Relaxed structures from a DFT study of F on As's site in BAs (F-43m); F relaxed off the site

They can include metastable forms, forms that only their symmetry keeps from distorting, and reference structures, such as a clean host or a free molecule. Many lattices were held, and may come from another functional.

A supercell with the defect (31 As, 32 B and 1 F atoms, charge -1, net moment 1 μB), relaxed in r2SCAN:
64
Lattice="0 9.573 0 -9.573 0 0 0 0 9.573" pbc="T T T"
B -4.787 0.002 0.003
B -2.388 2.393 0.001
B -9.571 4.785 0.003
B -4.776 4.796 0.015
B -7.18 7.184 0.001
F -8.809 0.763 0.772
As -3.588 1.198 1.197
As -5.98 3.593 1.203
As -1.19 3.591 1.203
As -8.374 5.985 1.197
As -3.586 5.987 1.198
As -5.982 8.383 1.203
As -1.217 8.356 1.19
B -2.388 0.001 2.39
B -4.782 2.396 2.396
B -7.177 4.79 2.396
B -2.394 4.796 2.382
B -9.571 7.185 2.39
B -4.777 7.179 2.382
B -0.117 2.542 2.527
B -7.03 9.455 2.527
As -5.977 1.2 3.591
As -1.182 1.205 3.579
As -8.373 3.595 3.591
As -3.581 3.59 3.588
As -5.983 5.991 3.588
As -1.187 5.982 3.589
As -8.368 8.391 3.579
As -3.591 8.385 3.589
B -9.566 0.006 4.78
B -4.774 0.016 4.797
B -7.178 2.394 4.785
B -2.391 2.383 4.791
B -9.556 4.799 4.797
B -4.787 4.786 4.786
B -7.189 7.182 4.791
B -2.391 7.182 4.781
As -8.374 1.198 5.983
As -3.585 1.199 5.988
As -5.985 3.587 5.989
As -1.187 3.589 5.98
As -8.373 5.987 5.988
As -3.589 5.984 5.982
As -5.983 8.386 5.98
As -1.193 8.379 5.976
B -7.181 0.001 7.184
B -2.399 0 7.171
B -9.572 2.391 7.184
B -4.783 2.383 7.183
B -7.19 4.79 7.183
B -2.392 4.781 7.18
B -4.791 7.181 7.18
B 0.001 7.174 7.171
As -5.991 1.2 8.393
As -1.215 1.192 8.358
As -8.372 3.581 8.393
As -3.593 3.589 8.384
As -5.983 5.98 8.384
As -1.195 5.98 8.375
As -8.381 8.358 8.358
As -3.593 8.377 8.375
B -7.051 2.522 9.475
B -0.035 9.537 9.54
B -2.401 7.171 9.571

A supercell with the defect (107 As, 108 B and 1 F atoms, charge -1, net moment 1 μB), relaxed in r2SCAN:
216
Lattice="0 14.3596 0 -14.3596 0 0 0 0 14.3596" pbc="T T T"
B -9.575 0.002 0.003
B -4.786 0 -0.001
B -7.18 2.393 0.002
B -2.391 2.393 -0.001
B -9.563 4.797 0.015
B -4.789 4.79 0
B 0.001 4.785 0.003
B -11.966 7.18 0.002
B -7.175 7.184 0.002
B -2.394 7.181 -0.001
B -9.57 9.571 0
B -4.79 9.57 0.001
B 0 9.573 -0.001
B -11.967 11.969 -0.001
B -7.179 11.966 -0.001
F -13.605 0.755 0.777
As -8.379 1.198 1.199
As -3.588 1.196 1.195
As -10.767 3.593 1.203
As -5.983 3.59 1.198
As -1.194 3.593 1.2
As -13.162 5.981 1.199
As -8.368 5.992 1.199
As -3.598 5.992 1.198
As -10.77 8.377 1.198
As -5.983 8.377 1.198
As -1.196 8.376 1.197
As -13.164 10.772 1.195
As -8.368 10.762 1.198
As -3.598 10.762 1.196
As -1.224 13.135 1.19
As -10.767 13.165 1.2
As -5.984 13.164 1.197
B -7.18 0.002 2.394
B -2.39 -0.001 2.389
B -9.571 2.396 2.396
B -4.785 2.393 2.393
B -11.964 4.789 2.396
B -7.177 4.789 2.396
B -2.403 4.797 2.38
B -14.358 7.18 2.394
B -9.571 7.183 2.396
B -4.789 7.186 2.393
B -11.967 9.575 2.393
B -7.174 9.571 2.393
B -2.391 9.575 2.394
B -9.563 11.957 2.38
B -4.785 11.968 2.394
B -0.001 11.97 2.389
B -0.124 2.547 2.529
B -11.812 14.235 2.529
As -10.764 1.199 3.592
As -5.983 1.198 3.591
As -1.187 1.203 3.58
As -13.161 3.596 3.591
As -8.376 3.59 3.591
As -3.584 3.588 3.587
As -10.77 5.984 3.591
As -5.981 5.984 3.592
As -1.194 5.979 3.588
As -13.162 8.377 3.591
As -8.376 8.379 3.592
As -3.588 8.377 3.591
As -10.772 10.775 3.587
As -5.983 10.772 3.591
As -1.191 10.772 3.591
As -13.157 13.173 3.58
As -8.381 13.166 3.588
As -3.588 13.168 3.591
B -14.353 0.006 4.778
B -9.559 0.015 4.798
B -4.787 0.001 4.789
B -11.966 2.394 4.782
B -7.177 2.396 4.79
B -2.398 2.381 4.79
B -14.345 4.8 4.798
B -9.572 4.788 4.787
B -4.782 4.785 4.785
B -11.964 7.183 4.79
B -7.179 7.181 4.787
B -2.39 7.178 4.785
B -9.575 9.577 4.785
B -4.785 9.575 4.787
B 0.001 9.573 4.789
B -11.979 11.962 4.79
B -7.182 11.97 4.785
B -2.39 11.969 4.786
As -13.161 1.199 5.978
As -8.366 1.198 5.994
As -3.595 1.199 5.989
As -10.771 3.589 5.982
As -5.981 3.591 5.985
As -1.193 3.588 5.977
As -13.162 5.993 5.994
As -8.377 5.983 5.985
As -3.587 5.981 5.982
As -10.769 8.379 5.985
As -5.983 8.377 5.983
As -1.195 8.375 5.984
As -13.161 10.765 5.989
As -8.379 10.773 5.982
As -3.588 10.772 5.982
As -10.772 13.167 5.977
As -5.984 13.164 5.984
As -1.192 13.168 5.978
B -11.966 0.002 7.178
B -7.174 0.003 7.186
B -2.392 0.001 7.178
B -14.358 2.394 7.178
B -9.571 2.395 7.182
B -4.788 2.393 7.185
B -11.965 4.788 7.182
B -7.18 4.787 7.181
B -2.39 4.784 7.177
B -14.357 7.186 7.186
B -9.573 7.18 7.181
B -4.785 7.179 7.179
B -11.967 9.572 7.185
B -7.181 9.575 7.179
B -2.393 9.573 7.178
B -9.576 11.97 7.177
B -4.787 11.967 7.178
B 0.001 11.967 7.178
As -10.77 1.197 8.377
As -5.982 1.198 8.379
As -1.195 1.197 8.376
As -13.163 3.589 8.377
As -8.377 3.59 8.38
As -3.588 3.59 8.377
As -10.77 5.983 8.38
As -5.983 5.983 8.378
As -1.196 5.982 8.376
As -13.162 8.378 8.379
As -8.377 8.377 8.378
As -3.59 8.376 8.376
As -10.77 10.772 8.377
As -5.984 10.77 8.376
As -1.196 10.77 8.374
As -13.162 13.164 8.376
As -8.377 13.164 8.376
As -3.59 13.163 8.374
B -9.571 0.001 9.572
B -4.788 0.001 9.57
B 0 0 9.573
B -11.967 2.392 9.575
B -7.177 2.393 9.573
B -2.391 2.394 9.574
B -9.576 4.784 9.578
B -4.786 4.786 9.574
B 0.001 4.789 9.572
B -11.967 7.183 9.573
B -7.181 7.178 9.574
B -2.393 7.178 9.572
B -9.573 9.574 9.574
B -4.788 9.572 9.572
B 0.001 9.571 9.57
B -11.966 11.969 9.574
B -7.182 11.967 9.572
B -2.395 11.965 9.569
As -13.165 1.195 10.774
As -8.372 1.197 10.767
As -3.596 1.195 10.764
As -10.774 3.586 10.778
As -5.984 3.59 10.772
As -1.192 3.59 10.773
As -13.163 5.988 10.767
As -8.379 5.98 10.773
As -3.589 5.982 10.771
As -10.77 8.376 10.772
As -5.985 8.375 10.77
As -1.197 8.375 10.768
As -13.165 10.764 10.764
As -8.378 10.77 10.771
As -3.592 10.768 10.768
As -10.77 13.168 10.773
As -5.985 13.163 10.768
As -1.2 13.16 10.765
B -11.969 -0.001 11.971
B -7.179 0 11.965
B -9.57 2.381 11.965
B -4.786 2.394 11.968
B -0.001 2.391 11.971
B -11.979 4.79 11.965
B -7.183 4.784 11.97
B -2.392 4.787 11.968
B -9.576 7.177 11.97
B -4.788 7.178 11.967
B -0.001 7.18 11.965
B -11.965 9.574 11.968
B -7.182 9.572 11.967
B -2.396 9.57 11.963
B -9.573 11.968 11.968
B -4.79 11.964 11.963
B -0.002 11.953 11.953
B -2.406 14.358 11.953
As -1.22 1.191 13.143
As -13.169 13.14 13.143
As -10.777 1.199 13.177
As -5.984 1.197 13.164
As -13.161 3.583 13.177
As -8.383 3.587 13.168
As -3.589 3.591 13.168
As -10.773 5.977 13.168
As -5.986 5.982 13.164
As -1.194 5.982 13.166
As -13.163 8.376 13.164
As -8.377 8.374 13.164
As -3.592 8.375 13.163
As -10.769 10.771 13.168
As -5.985 10.768 13.163
As -1.201 10.764 13.16
As -8.378 13.166 13.166
As -3.595 13.159 13.16
B -11.835 2.525 14.257
B -0.041 14.319 14.326
B -2.41 11.95 14.357

A supercell with the defect (31 As, 32 B and 1 F atoms, charge -1, net moment 1 μB), relaxed in HSE06 with r2SCAN's correction to the forces for the k-mesh:
64
Lattice="0 9.5368 0 -9.5368 0 0 0 0 9.5368" pbc="T T T"
B -4.769 0.002 0.002
B -2.38 2.385 0
B -9.536 4.769 0.002
B -4.759 4.779 0.015
B -7.153 7.157 0
F -8.78 0.757 0.773
As -3.577 1.192 1.194
As -5.958 3.579 1.202
As -1.19 3.578 1.199
As -8.345 5.961 1.194
As -3.575 5.963 1.195
As -5.959 8.348 1.199
As -1.216 8.322 1.187
B -2.379 0.002 2.381
B -4.764 2.388 2.387
B -7.15 4.773 2.387
B -2.386 4.778 2.373
B -4.759 7.152 2.373
B 0.001 7.158 2.381
B -0.119 2.536 2.518
B -7.002 9.418 2.518
As -5.955 1.194 3.581
As -1.182 1.198 3.569
As -8.343 3.582 3.581
As -3.57 3.575 3.577
As -5.963 5.967 3.577
As -1.186 5.957 3.577
As -8.339 8.356 3.569
As -3.58 8.352 3.577
B -9.531 0.006 4.762
B -4.756 0.016 4.779
B -7.152 2.386 4.767
B -2.383 2.375 4.773
B -9.521 4.782 4.779
B -4.77 4.768 4.767
B -7.163 7.155 4.773
B -2.383 7.155 4.762
As -8.345 1.192 5.962
As -3.574 1.193 5.967
As -5.965 3.572 5.969
As -1.186 3.574 5.959
As -8.344 5.963 5.967
As -3.578 5.959 5.961
As -1.192 8.346 5.956
As -5.964 8.352 5.959
B -2.391 0 7.144
B -0.001 7.147 7.144
B -7.155 0.001 7.157
B -4.766 2.374 7.155
B 0 2.383 7.157
B -7.163 4.772 7.155
B -2.384 4.764 7.152
B -4.774 7.154 7.152
As -1.213 1.186 8.328
As -1.194 5.956 8.345
As -8.352 8.324 8.328
As -3.582 8.344 8.345
As -5.97 1.193 8.362
As -8.344 3.568 8.362
As -3.582 3.574 8.354
As -5.964 5.955 8.354
B -7.026 2.512 9.441
B -2.394 7.144 9.534
B -0.036 9.501 9.504

A supercell with the defect (31 As, 32 B and 1 F atoms, charge -1, net moment 1 μB), relaxed in PBEsol with r2SCAN's correction to the forces for the k-mesh:
64
Lattice="0 9.5552 0 -9.5552 0 0 0 0 9.5552" pbc="T T T"
B -4.783 0.008 0.003
B -9.548 4.773 0.003
B -4.765 4.791 0.016
B -2.395 7.161 0.002
F -8.778 0.778 0.77
As -3.584 1.194 1.198
As -1.156 3.547 1.195
As -5.97 3.586 1.197
As -8.362 5.972 1.198
As -3.58 5.976 1.203
As -1.212 8.344 1.189
As -6.009 8.4 1.195
B -2.384 0 2.388
B -4.776 2.394 2.388
B -7.163 4.78 2.388
B -2.373 4.77 2.382
B -4.786 7.183 2.382
B -0.001 7.172 2.388
B -0.073 2.48 2.515
B -7.076 9.483 2.515
As -5.979 1.204 3.585
As -1.182 1.191 3.581
As -8.352 3.577 3.585
As -3.577 3.578 3.583
As -5.978 5.98 3.583
As -1.185 5.964 3.584
As -8.365 8.374 3.581
As -3.592 8.371 3.584
B -4.771 0.017 4.787
B -7.159 2.397 4.785
B -2.384 2.38 4.781
B -9.539 4.785 4.787
B -4.778 4.778 4.777
B -7.176 7.172 4.781
B -2.391 7.165 4.771
B -0.004 9.552 4.784
As -8.362 1.194 5.974
As -3.582 1.196 5.978
As -5.973 3.583 5.986
As -1.187 3.58 5.971
As -8.36 5.974 5.978
As -3.586 5.97 5.976
As -5.976 8.369 5.971
As -1.202 8.354 5.973
B -7.169 0.001 7.17
B -4.77 2.383 7.17
B 0.001 2.387 7.17
B -7.173 4.786 7.17
B -2.387 4.772 7.169
B -4.784 7.169 7.169
B -0.005 7.157 7.16
B -2.399 9.551 7.16
As -1.213 1.183 8.34
As -8.373 8.343 8.34
As -5.98 1.201 8.372
As -8.355 3.576 8.372
As -3.586 3.581 8.374
As -5.975 5.97 8.375
As -1.197 5.964 8.368
As -3.593 8.359 8.368
B -7.03 2.526 9.439
B -0.032 9.524 9.518
B -2.379 2.383 9.552
B -7.173 7.177 9.552
